Relaxed structures: CaPdAl2Ge

In CaPdAl2Ge, a fraction x of the Ge atoms was replaced by Si. Every composition used one cell of 10 atoms with 2 of these sites, and the atoms and the lattice relaxed.

CaPdAl2Ge (Fmm2), relaxed in r2SCAN (our DFT code):
{"group": "Fmm2", "cell": {"a": 5.75, "b": 5.757, "c": 11.458}, "sites": [["Al", "8b", 0.25, 0.25, 0.2472], ["Ca", "4a", 0, 0, 0.9972], ["Ge", "4a", 0, 0, 0.3957], ["Pd", "4a", 0, 0, 0.6209]]}

CaPdAl2Ge (Fmm2), relaxed in PBEsol (our DFT code):
{"group": "Fmm2", "cell": {"a": 5.729, "b": 5.734, "c": 11.378}, "sites": [["Al", "8b", 0.25, 0.25, 0.2472], ["Ca", "4a", 0, 0, 0.9966], ["Ge", "4a", 0, 0, 0.3973], ["Pd", "4a", 0, 0, 0.6201]]}

CaPdAl2Ge (Fmm2), relaxed in rMS-RPBEl (VASP):
{"group": "Fmm2", "cell": {"a": 5.812, "b": 5.825, "c": 11.441}, "sites": [["Al", "8b", 0.25, 0.25, 0.2532], ["Ca", "4a", 0, 0, 0.0032], ["Ge", "4a", 0, 0, 0.6033], ["Pd", "4a", 0, 0, 0.3788]]}

CaPdAl2Ge (Fmm2), relaxed in LAK (VASP):
{"group": "Fmm2", "cell": {"a": 5.768, "b": 5.774, "c": 11.633}, "sites": [["Al", "8b", 0.25, 0.25, 0.2483], ["Ca", "4a", 0, 0, 0.9956], ["Ge", "4a", 0, 0, 0.3953], ["Pd", "4a", 0, 0, 0.6208]]}

CaPdAl2Ge (Fmm2), relaxed in HSE06 (our DFT code):
{"group": "Fmm2", "cell": {"a": 5.741, "b": 5.747, "c": 11.53}, "sites": [["Al", "8b", 0.25, 0.25, 0.2475], ["Ca", "4a", 0, 0, 0.9975], ["Ge", "4a", 0, 0, 0.3956], ["Pd", "4a", 0, 0, 0.6202]]}

Ca2Pd2Al4SiGe (Amm2), relaxed in PBEsol (our DFT code):
{"group": "Amm2", "cell": {"a": 5.722, "b": 5.715, "c": 11.285}, "sites": [["Al", "8f", 0.253, 0.2487, 0.7481], ["Ca", "2a", 0, 0, 0.9963], ["Ca", "2b", 0.5, 0, 0.4963], ["Ge", "2a", 0, 0, 0.3973], ["Pd", "2a", 0, 0, 0.6209], ["Pd", "2b", 0.5, 0, 0.1156], ["Si", "2b", 0.5, 0, 0.8978]]}

Ca2Pd2Al4SiGe (Amm2), relaxed in rMS-RPBEl (VASP):
{"group": "Amm2", "cell": {"a": 5.797, "b": 5.797, "c": 11.377}, "sites": [["Al", "8f", 0.2529, 0.2486, 0.2521], ["Ca", "2a", 0, 0, 0.0029], ["Ca", "2b", 0.5, 0, 0.5032], ["Ge", "2a", 0, 0, 0.6036], ["Pd", "2a", 0, 0, 0.3784], ["Pd", "2b", 0.5, 0, 0.8831], ["Si", "2b", 0.5, 0, 0.104]]}

Ca2Pd2Al4SiGe (Amm2), relaxed in LAK (VASP):
{"group": "Amm2", "cell": {"a": 5.75, "b": 5.743, "c": 11.533}, "sites": [["Al", "8f", 0.2533, 0.2484, 0.7495], ["Ca", "2a", 0, 0, 0.9956], ["Ca", "2b", 0.5, 0, 0.4957], ["Ge", "2a", 0, 0, 0.3954], ["Pd", "2a", 0, 0, 0.6216], ["Pd", "2b", 0.5, 0, 0.116], ["Si", "2b", 0.5, 0, 0.8942]]}

Ca2Pd2Al4SiGe (Amm2), relaxed in HSE06 (our DFT code):
{"group": "Amm2", "cell": {"a": 5.732, "b": 5.724, "c": 11.439}, "sites": [["Al", "8f", 0.2529, 0.2486, 0.7484], ["Ca", "2a", 0, 0, 0.9974], ["Ca", "2b", 0.5, 0, 0.4974], ["Ge", "2a", 0, 0, 0.3956], ["Pd", "2a", 0, 0, 0.6209], ["Pd", "2b", 0.5, 0, 0.1158], ["Si", "2b", 0.5, 0, 0.8958]]}

CaPdAl2Si (Fmm2), relaxed in r2SCAN (our DFT code):
{"group": "Fmm2", "cell": {"a": 5.723, "b": 5.728, "c": 11.282}, "sites": [["Al", "8b", 0.25, 0.25, 0.249], ["Ca", "4a", 0, 0, 0.9973], ["Pd", "4a", 0, 0, 0.6168], ["Si", "4a", 0, 0, 0.3961]]}

CaPdAl2Si (Fmm2), relaxed in PBEsol (our DFT code):
{"group": "Fmm2", "cell": {"a": 5.704, "b": 5.708, "c": 11.189}, "sites": [["Al", "8b", 0.25, 0.25, 0.2491], ["Ca", "4a", 0, 0, 0.9958], ["Pd", "4a", 0, 0, 0.6165], ["Si", "4a", 0, 0, 0.3978]]}

CaPdAl2Si (Fmm2), relaxed in LAK (VASP):
{"group": "Fmm2", "cell": {"a": 5.719, "b": 5.723, "c": 11.439}, "sites": [["Al", "8b", 0.25, 0.25, 0.2507], ["Ca", "4a", 0, 0, 0.9961], ["Pd", "4a", 0, 0, 0.6167], ["Si", "4a", 0, 0, 0.3942]]}

CaPdAl2Si (Fmm2), relaxed in HSE06 (our DFT code):
{"group": "Fmm2", "cell": {"a": 5.708, "b": 5.714, "c": 11.352}, "sites": [["Al", "8b", 0.25, 0.25, 0.2493], ["Ca", "4a", 0, 0, 0.9973], ["Pd", "4a", 0, 0, 0.6165], ["Si", "4a", 0, 0, 0.3959]]}
